Relaxed structures: MgZr3

In MgZr3, a fraction x of the Zr atoms was replaced by In. Every composition used one cell of 8 atoms with 6 of these sites, and the atoms and the lattice relaxed.

MgZr3 (Fmmm), relaxed in vdW-DF2 (VASP):
{"group": "Fmmm", "cell": {"a": 6.363, "b": 6.365, "c": 9.271}, "sites": [["Mg", "4a", 0, 0, 0], ["Zr", "4b", 0, 0, 0.5], ["Zr", "8f", 0.25, 0.25, 0.25]]}

MgZr3 (Fmmm), relaxed in HSE12s (our DFT code):
{"group": "Fmmm", "cell": {"a": 6.275, "b": 6.277, "c": 9.181}, "sites": [["Mg", "4a", 0, 0, 0], ["Zr", "4b", 0, 0, 0.5], ["Zr", "8f", 0.25, 0.25, 0.25]]}

MgZr3 (Fmmm), relaxed in HSE06 (our DFT code):
{"group": "Fmmm", "cell": {"a": 6.264, "b": 6.267, "c": 9.155}, "sites": [["Mg", "4a", 0, 0, 0], ["Zr", "4b", 0, 0, 0.5], ["Zr", "8f", 0.25, 0.25, 0.25]]}

MgZr2In (Fmmm), relaxed in r2SCAN (our DFT code):
{"group": "Fmmm", "cell": {"a": 6.225, "b": 6.292, "c": 8.916}, "sites": [["In", "4b", 0, 0, 0.5], ["Mg", "4a", 0, 0, 0], ["Zr", "8f", 0.25, 0.25, 0.25]]}

MgZr2In (Fmmm), relaxed in PBEsol (our DFT code):
{"group": "Fmmm", "cell": {"a": 6.167, "b": 6.189, "c": 8.851}, "sites": [["In", "4b", 0, 0, 0.5], ["Mg", "4a", 0, 0, 0], ["Zr", "8f", 0.25, 0.25, 0.25]]}

MgZr2In (Fmmm), relaxed in vdW-DF2 (VASP):
{"group": "Fmmm", "cell": {"a": 6.354, "b": 6.369, "c": 9.137}, "sites": [["In", "4b", 0, 0, 0.5], ["Mg", "4a", 0, 0, 0], ["Zr", "8f", 0.25, 0.25, 0.25]]}

Mg2Zr3In3 (C222), unstable to distortion according to a learned potential, relaxed in PBEsol (our DFT code):
{"group": "C222", "cell": {"a": 6.072, "b": 9.552, "c": 6.0}, "sites": [["In", "2d", 0, 0, 0.5], ["In", "4k", 0.25, 0.25, 0.2392], ["Mg", "2a", 0, 0, 0], ["Mg", "2c", 0, 0.5, 0.5], ["Zr", "2b", 0, 0.5, 0], ["Zr", "4k", 0.25, 0.25, 0.7482]]}

Mg2Zr3In3 (C222), unstable to distortion according to a learned potential, relaxed in vdW-DF2 (VASP):
{"group": "C222", "cell": {"a": 6.243, "b": 10.011, "c": 6.164}, "sites": [["In", "2d", 0, 0, 0.5], ["In", "4k", 0.25, 0.25, 0.2332], ["Mg", "2a", 0, 0, 0], ["Mg", "2c", 0, 0.5, 0.5], ["Zr", "2b", 0, 0.5, 0], ["Zr", "4k", 0.25, 0.25, 0.7438]]}

Mg2Zr3In3 (C222), unstable to distortion according to a learned potential, relaxed in HSE12s (our DFT code):
{"group": "C222", "cell": {"a": 6.082, "b": 9.874, "c": 5.993}, "sites": [["In", "2d", 0, 0, 0.5], ["In", "4k", 0.25, 0.25, 0.2244], ["Mg", "2a", 0, 0, 0], ["Mg", "2c", 0, 0.5, 0.5], ["Zr", "2b", 0, 0.5, 0], ["Zr", "4k", 0.25, 0.25, 0.7331]]}

Mg2Zr3In3 (C222), unstable to distortion according to a learned potential, relaxed in HSE06 (our DFT code):
{"group": "C222", "cell": {"a": 6.075, "b": 9.874, "c": 5.986}, "sites": [["In", "2d", 0, 0, 0.5], ["In", "4k", 0.25, 0.25, 0.2245], ["Mg", "2a", 0, 0, 0], ["Mg", "2c", 0, 0.5, 0.5], ["Zr", "2b", 0, 0.5, 0], ["Zr", "4k", 0.25, 0.25, 0.7333]]}

Mg2ZrIn5 (C222), relaxed in PBEsol (our DFT code):
{"group": "C222", "cell": {"a": 6.146, "b": 9.63, "c": 6.174}, "sites": [["In", "2a", 0, 0, 0], ["In", "2c", 0, 0.5, 0.5], ["In", "2d", 0, 0, 0.5], ["In", "4k", 0.25, 0.25, 0.1943], ["Mg", "4k", 0.25, 0.25, 0.719], ["Zr", "2b", 0, 0.5, 0]]}

Mg2ZrIn5 (C222), relaxed in vdW-DF2 (VASP):
{"group": "C222", "cell": {"a": 6.417, "b": 10.17, "c": 6.493}, "sites": [["In", "2a", 0, 0, 0], ["In", "2c", 0, 0.5, 0.5], ["In", "2d", 0, 0, 0.5], ["In", "4k", 0.25, 0.25, 0.1879], ["Mg", "4k", 0.25, 0.25, 0.7215], ["Zr", "2b", 0, 0.5, 0]]}

MgIn3 (Fmmm), relaxed in r2SCAN (our DFT code):
{"group": "Fmmm", "cell": {"a": 6.379, "b": 6.486, "c": 9.407}, "sites": [["In", "4b", 0, 0, 0.5], ["In", "8f", 0.25, 0.25, 0.25], ["Mg", "4a", 0, 0, 0]]}

MgIn3 (Fmmm), relaxed in PBEsol (our DFT code):
{"group": "Fmmm", "cell": {"a": 6.354, "b": 6.438, "c": 9.364}, "sites": [["In", "4b", 0, 0, 0.5], ["In", "8f", 0.25, 0.25, 0.25], ["Mg", "4a", 0, 0, 0]]}

MgIn3 (Fmmm), relaxed in vdW-DF2 (VASP):
{"group": "Fmmm", "cell": {"a": 6.81, "b": 7.012, "c": 9.915}, "sites": [["In", "4b", 0, 0, 0.5], ["In", "8f", 0.25, 0.25, 0.25], ["Mg", "4a", 0, 0, 0]]}
